Ti7In4 (R-3m)

This crystal was built from Ti7Sn4 (R-3m) by replacing Sn by In.

The geometry is from PBEsol (VASP, 500 eV cutoff) under symmetry constraints. Single-point runs followed with EV93 (VASP). Values from the machine-learned potential MACE-MPA-0 follow a separate relaxation.

Computing times, on virtual CPUs of a shared Intel Xeon server
Method | k-points | One run
PBEsol (VASP) | 7×7×7 | 7.4 min on 8 CPUs
EV93 (VASP) | 7×7×7 | 8.6 min on 4 CPUs
MACE-MPA-0 | n/a | under 1 s on 1 CPU
One run is the wall time to compute the 11-atom cell from scratch, at fixed geometry with those k-points, plus any analysis of its bands, orbitals and charges, which differs between methods.

EV93 is Engel and Vosko's GGA, whose exchange was fitted to atoms' potentials and not to energies. The density of states is a broadened average over interpolated bands, and can be 20% or more from the value at the Fermi level itself. The spins were started parallel, and another order may lie lower.

The crystal is trigonal (R-3m). Its primitive cell in fractional coordinates:
a, b, c = 5.645, 5.645, 8.103 Å; α, β, γ = 110.38°, 90°, 120°
Ti 0 0 0
Ti 0.8868 0.2799 0.673
Ti 0.1132 0.7201 0.327
Ti 0.3931 0.7862 0.673
Ti 0.6069 0.2138 0.327
Ti 0.3931 0.2799 0.673
Ti 0.6069 0.7201 0.327
In 0.8799 0.7598 0.6398
In 0.1201 0.2402 0.3602
In 0.6674 0.3349 0.0023
In 0.3326 0.6651 0.9977

Property | Method and value
Formation energy (eV/atom) | PBEsol gives −0.091, MACE-MPA-0 gives −0.057
Spin moment per atom (μB) | PBEsol gives 0.04, EV93 gives 0.20
Volume per atom (Å³) | PBEsol gives 18.61, MACE-MPA-0 gives 19.29
Bulk modulus (GPa) | MACE-MPA-0 gives 79
Density of states within 0.4 eV of E_F (states/eV per atom) | PBEsol gives 1.35, EV93 gives 1.24

It has no band gap in PBEsol, and the states at the Fermi level are mainly Ti d.

At 0 K, MACE-MPA-0 finds it unstable, with imaginary vibration at the zone centre (down to 40i cm⁻¹).